Relaxed structures: Sc3BPb

In Sc3BPb, every Sc atom was replaced by Mg, Ti or Hf. Each began in the structure of Sc3BPb, and the atoms and the lattice relaxed within its symmetry.

Sc3BPb (Pm-3m), relaxed in r2SCAN (VASP):
{"group": "Pm-3m", "cell": {"a": 4.682}, "sites": [["B", "1b", 0.5, 0.5, 0.5], ["Pb", "1a", 0, 0, 0], ["Sc", "3c", 0, 0.5, 0.5]]}

Mg3BPb (Pm-3m), relaxed in LDA (ABINIT):
{"group": "Pm-3m", "cell": {"a": 4.579}, "sites": [["B", "1b", 0.5, 0.5, 0.5], ["Mg", "3c", 0, 0.5, 0.5], ["Pb", "1a", 0, 0, 0]]}

Mg3BPb (Pm-3m), relaxed in r2SCAN (VASP):
{"group": "Pm-3m", "cell": {"a": 4.644}, "sites": [["B", "1b", 0.5, 0.5, 0.5], ["Mg", "3c", 0, 0.5, 0.5], ["Pb", "1a", 0, 0, 0]]}

Ti3BPb (Pm-3m), relaxed in LDA (ABINIT):
{"group": "Pm-3m", "cell": {"a": 4.263}, "sites": [["B", "1b", 0.5, 0.5, 0.5], ["Pb", "1a", 0, 0, 0], ["Ti", "3c", 0, 0.5, 0.5]]}

Hf3BPb (Pm-3m), relaxed in LDA (ABINIT):
{"group": "Pm-3m", "cell": {"a": 4.516}, "sites": [["B", "1b", 0.5, 0.5, 0.5], ["Hf", "3c", 0, 0.5, 0.5], ["Pb", "1a", 0, 0, 0]]}

Hf3BPb (Pm-3m), relaxed in r2SCAN (VASP):
{"group": "Pm-3m", "cell": {"a": 4.596}, "sites": [["B", "1b", 0.5, 0.5, 0.5], ["Hf", "3c", 0, 0.5, 0.5], ["Pb", "1a", 0, 0, 0]]}

Ti3BPb (Pm-3m), held on the lattice of Sc3BPb, spin-polarized, relaxed in PBEsol (VASP):
{"group": "Pm-3m", "cell": {"a": 4.63}, "sites": [["B", "1b", 0.5, 0.5, 0.5], ["Pb", "1a", 0, 0, 0], ["Ti", "3c", 0, 0.5, 0.5]]}

Ti3BPb (Pm-3m), held on the lattice of Sc3BPb, spin-polarized, relaxed in LDA (ABINIT):
{"group": "Pm-3m", "cell": {"a": 4.576}, "sites": [["B", "1b", 0.5, 0.5, 0.5], ["Pb", "1a", 0, 0, 0], ["Ti", "3c", 0, 0.5, 0.5]]}

Ti3BPb (Pm-3m), held on the lattice of Sc3BPb, spin-polarized, relaxed in r2SCAN (VASP) (doubtful):
{"group": "Pm-3m", "cell": {"a": 4.682}, "sites": [["B", "1b", 0.5, 0.5, 0.5], ["Pb", "1a", 0, 0, 0], ["Ti", "3c", 0, 0.5, 0.5]]}
